Relaxed structures: CdZn3O4

One point defect at a time was put into CdZn3O4: O vacancy (site 1 of 4); O vacancy (site 4 of 4); Zn vacancy (site 1 of 3). The perfect cell has 32 atoms. Its lattice was held, and the atoms relaxed.

A neutral O vacancy (site 4 of 4) in CdZn3O4 (P3m1), 32-atom cell, relaxed in PBE (Quantum ESPRESSO):
{"group": "P3m1", "cell": {"a": 6.698, "c": 11.031}, "sites": [["Cd", "1a", 0, 0, 0.0061], ["Cd", "3d", 0.0043, 0.5022, 0.0037], ["O", "1a", 0, 0, 0.2074], ["O", "1c", "2/3", "1/3", 0.4431], ["O", "1c", "2/3", "1/3", 0.9184], ["O", "3d", 0.0022, 0.5011, 0.2079], ["O", "3d", 0.1636, 0.3272, 0.4491], ["O", "3d", 0.1645, 0.3291, 0.9107], ["O", "3d", 0.5002, 0.0003, 0.6814], ["Zn", "1a", 0, 0, 0.5281], ["Zn", "1c", "2/3", "1/3", 0.2617], ["Zn", "1c", "2/3", "1/3", 0.7393], ["Zn", "3d", 0.1627, 0.3254, 0.732], ["Zn", "3d", 0.1654, 0.3308, 0.2676], ["Zn", "3d", 0.5006, 0.0012, 0.4998]]}

A neutral Zn vacancy (site 1 of 3) in CdZn3O4 (P3m1), 32-atom cell, spin-polarized, relaxed in PBE (Quantum ESPRESSO):
{"group": "P3m1", "cell": {"a": 6.698, "c": 11.031}, "sites": [["Cd", "1b", "1/3", "2/3", 0.0071], ["Cd", "3d", 0.3297, 0.1649, 0.0081], ["O", "1a", 0, 0, 0.4661], ["O", "1a", 0, 0, 0.9134], ["O", "1b", "1/3", "2/3", 0.21], ["O", "1b", "1/3", "2/3", 0.6818], ["O", "3d", 0.3361, 0.1681, 0.6823], ["O", "3d", 0.3648, 0.1824, 0.2027], ["O", "3d", 0.5, 0, 0.4458], ["O", "3d", 0.5002, 0.0005, 0.9165], ["Zn", "1a", 0, 0, 0.733], ["Zn", "1b", "1/3", "2/3", 0.5001], ["Zn", "3d", 0.3307, 0.1654, 0.4982], ["Zn", "3d", 0.5, 0.0001, 0.738], ["Zn", "3d", 0.5005, 0.0011, 0.264]]}
